Crystal record: NaAg2Cu3Cl6 (P31m)

This crystal was modelled from AgCuCl2 (P3m1; itself made from CuCl by substitution) by replacing 33.3% of the Ag by Na in an ordered pattern.

Quantum ESPRESSO relaxed the cell in PBEsol, with GBRV 1.5 ultrasoft PBEsol pseudopotentials, cutoffs of 50 Ry for the orbitals and 400 Ry for the density, and Gaussian smearing of 0.02 eV. That geometry also served for the hybrid HSE06 (VASP). A copy was also relaxed with the machine-learned potential PET-OMat-S.

Computing times, on virtual CPUs of a shared server
Method | k-points | One run
PBEsol (Quantum ESPRESSO) | 4×4×4 | 2.4 min on 8 CPUs
r2SCAN (Quantum ESPRESSO) | 4×4×4 | 4.6 min on 8 CPUs
HSE06 (VASP) | 2×2×2 | not given
PET-OMat-S | n/a | under 1 s on 1 CPU
One run is the wall time to compute the 12-atom cell from scratch, at fixed geometry with those k-points, plus any analysis of its bands, orbitals and charges, which differs between methods.

Band gap (eV): PBEsol gives 0.56, HSE06 gives 2.35
Formation energy (eV/atom): PBEsol gives −0.616, PET-OMat-S gives −0.753
Volume per atom (Å³): PBEsol gives 21.72, PET-OMat-S gives 23.30
Harmonic-mean electron mass (m_e): PBEsol gives 0.247

In PBEsol the gap is direct in this ordered cell; the valence edge is mainly Cu d; the conduction edge is mainly Ag s, Cu s and Cl s. The tight-binding model GFN1-xTB disagrees on the harmonic-mean electron mass, giving 0.562 m_e.

At 0 K, PET-OMat-S finds it unstable, with imaginary vibration at the zone centre (down to 26i cm⁻¹). Its PBEsol energy of mixing from AgCuCl2 and NaCuCl2 in the P3m1 structure is −6 meV/atom.

The crystal is trigonal (P31m). Its primitive cell in extended XYZ format, in Å:
12
Lattice="5.7565 3.3235 0 5.7565 -3.3235 0 0 0 -6.8117" pbc="T T T"
Cl 0 0 -3.618
Cl 3.838 0 -3.515
Cl 7.675 0 -3.515
Cl 1.984 1.146 -6.516
Cl 5.757 1.032 -6.516
Cl 3.772 -2.178 -6.516
Cu 1.925 1.111 -4.248
Cu 5.757 1.101 -4.248
Cu 3.832 -2.212 -4.248
Na 0 0 -0.962
Ag 3.838 0 -1.038
Ag 7.675 0 -1.038